Computed properties of InRhF6 (C2/m)

The starting structure is a calculated one from the Alexandria database (agm002211153).

The geometry is from HSE06+D3 (VASP, 520 eV cutoff) under symmetry constraints. Single-point runs followed with SCAN (VASP). Values from r2SCAN+D3(BJ) (our DFT code) and the machine-learned potential PET-MAD-S 1.6+D3(BJ) follow a separate relaxation.

Computing times, on virtual CPUs of a shared AMD EPYC server
Method | k-points | One run
HSE06+D3 (VASP) | 3×3×3 | not given
r2SCAN+D3(BJ) (our DFT code) | 6×6×5 | 31 s on 1 CPU
SCAN (VASP) | 6×6×5 | not given
r2SCAN-L (VASP) | 6×6×5 | not given
HSE12 (our DFT code) | 3×3×3 | 28 s on 1 CPU
PET-MAD-S 1.6+D3(BJ) | n/a | under 1 s on 1 CPU
PBEsol+DMFT (w2dynamics) | 8×8×6 | not given
One run is the wall time to compute the 8-atom cell from scratch, at fixed geometry with those k-points, plus any analysis of its bands, orbitals and charges, which differs between methods. Semilocal runs correct the energies, forces and stresses of HSE06+D3 (VASP) and HSE12 (our DFT code) for a coarse k-mesh, and a single run's time leaves them out. DMFT's k-points and times are for primitive cells, which can have fewer atoms, and one run covers its bands and all the iterations of its loop.

HSE06+D3 (VASP): In tests on layered crystals, this functional mostly had a layer's own lattice within 1%, but put the layers 2 to 3% too far apart. The HSE06+D3 k-mesh is coarse, which can put its gap about 0.05 eV off.

The crystal is monoclinic (C2/m). Its primitive cell in extended XYZ format, in Å:
8
Lattice="2.58 -4.2206 -0.0022 2.58 4.2206 -0.0022 -1.1587 0 4.992" pbc="T T T"
F 0.407 0 3.643
F 3.595 0 1.344
F 2.892 -1.267 3.725
F 1.109 1.267 1.262
F 1.109 -1.267 1.262
F 2.892 1.267 3.725
Rh 2.001 0 2.494
In 0 0 0

In has 6 F at 2.07 to 2.10 Å; Rh has 6 F at 1.97 to 1.98 Å.

Property | Method and value
Band gap (eV) | HSE06+D3 gives 3.99, r2SCAN+D3(BJ) gives 2.17, SCAN gives 2.34
Formation energy (eV/atom) | r2SCAN+D3(BJ) gives −2.233, PET-MAD-S 1.6+D3(BJ) gives −2.251
Volume per atom (Å³) | HSE06+D3 gives 13.59, r2SCAN+D3(BJ) gives 13.13, PET-MAD-S 1.6+D3(BJ) gives 13.05
Bulk modulus (GPa) | PET-MAD-S 1.6+D3(BJ) gives 51
Shear modulus (GPa) | PET-MAD-S 1.6+D3(BJ) gives 25
Highest TO phonon at Γ (cm⁻¹) | PET-MAD-S 1.6+D3(BJ) gives 624

In HSE06+D3 the gap is indirect; the valence edge is mainly Rh d and F p. Dynamical mean-field theory (PBEsol+DMFT in w2dynamics; U = 4.5 eV and J = 0.67 eV on Rh d; a static U of 12 eV on F p) describes the paramagnet at 600 K. Such results depend on U and J, and a gap is typically 0.6 eV off. The paramagnet is an insulator, whose states are 90% Rh d just below the gap and 80% just above. It has a gap of about 2.7 eV and no large unscreened d moment.

At 0 K, rVV10 in our DFT code finds no imaginary vibration at the zone centre.